Crystal record: IrAuCu2 (R3m)

This crystal was derived from PtAuAg2 (R3m) by replacing Pt by Ni, then replacing Ag by Cu, then replacing Ni by Ir.

The DFT code relaxed the cell in r2SCAN, with the DFT code's soft PAW datasets, plane waves to 500 eV, Gaussian smearing of 0.1 eV. A copy was also relaxed with the hybrid HSE06, PBEsol and the machine-learned potential PET-OMat-S.

Computing times, on virtual CPUs of a shared AMD EPYC server
Method | k-points | One run
r2SCAN | 15×15×15 | 2.2 min on 1 CPU
PBEsol | 15×15×15 | 78 s on 1 CPU
r2SCAN+rVV10 | 15×15×15 | 67 s on 1 CPU
HISS | 12×12×12 | 44 s on 12 CPUs
HSE06 | 12×12×12 | 59 s on 12 CPUs
PET-OMat-S | n/a | under 1 s on 1 CPU
One run is the wall time to compute the 4-atom cell from scratch, at fixed geometry with those k-points, plus any analysis of its bands, orbitals and charges, which differs between methods.

HSE06 tends to make a metal's bands too wide and its moments too large, so a GGA is often nearer to measurement. The density of states is a broadened average over interpolated bands, and can be 20% or more from the value at the Fermi level itself.

data_IrAuCu2
_symmetry_space_group_name_H-M 'R3m'
_symmetry_Int_Tables_number 160
_cell_length_a 2.717
_cell_length_b 2.717
_cell_length_c 26.064
_cell_angle_alpha 90
_cell_angle_beta 90
_cell_angle_gamma 120
loop_
_atom_site_label
_atom_site_fract_x
_atom_site_fract_y
_atom_site_fract_z
Cu1 0 0 0.2474
Cu2 0 0 0.5063
Ir1 0 0 0.9938
Au1 0 0 0.7551

At 0 K, r2SCAN finds no imaginary vibration at the zone centre. In r2SCAN it is unstable against its elements.

Formation energy (eV/atom): r2SCAN gives 0.152, HSE06 gives 0.152, PBEsol gives 0.152, PET-OMat-S gives 0.134
Volume per atom (Å³): r2SCAN gives 13.89, HSE06 gives 14.03, PBEsol gives 13.66, PET-OMat-S gives 14.24
Bulk modulus (GPa): PBEsol gives 215, PET-OMat-S gives 182
Density of states at E_F (states/eV per atom): r2SCAN gives 0.61, HSE06 gives 0.45, PBEsol gives 0.64
Shear modulus (GPa): PBEsol gives 71, PET-OMat-S gives 62
Debye temperature from elasticity (K): PBEsol gives 299, PET-OMat-S gives 280
Highest phonon at Γ (cm⁻¹): r2SCAN gives 250, HSE06 gives 234, PBEsol gives 255, PET-OMat-S gives 239

It has no band gap in r2SCAN, and the states at the Fermi level are mainly Ir d. It has none in HISS or HSE06 either.